Relaxed structures: Sb2Te3

In Sb2Te3 at 2 GPa, every Te atom was replaced by S or Se. Each began in the structure of Sb2Te3, and the atoms and the lattice relaxed at 2 GPa within its symmetry.

Sb2Te3 (C2/c), at 2 GPa, relaxed in PBE+D3(BJ) (VASP):
{"group": "C2/c", "cell": {"a": 9.772, "b": 7.742, "c": 7.773, "beta": 107.32}, "sites": [["Sb", "8f", 0.201, 0.3634, 0.6498], ["Te", "4e", 0, 0.391, 0.25], ["Te", "8f", 0.1166, 0.1161, 0.9624]]}

Sb2S3 (C2/c), at 2 GPa, relaxed in PBE+D3(BJ) (VASP):
{"group": "C2/c", "cell": {"a": 9.443, "b": 7.278, "c": 6.772, "beta": 107.16}, "sites": [["S", "4e", 0, 0.4135, 0.25], ["S", "8f", 0.1411, 0.0603, 0.9466], ["Sb", "8f", 0.1876, 0.3468, 0.7094]]}

Sb2Se3 (C2/c), at 2 GPa, relaxed in PBE+D3(BJ) (VASP):
{"group": "C2/c", "cell": {"a": 10.01, "b": 7.34, "c": 7.104, "beta": 107.63}, "sites": [["Sb", "8f", 0.1787, 0.35, 0.7036], ["Se", "4e", 0, 0.3894, 0.25], ["Se", "8f", 0.1419, 0.0476, 0.9509]]}
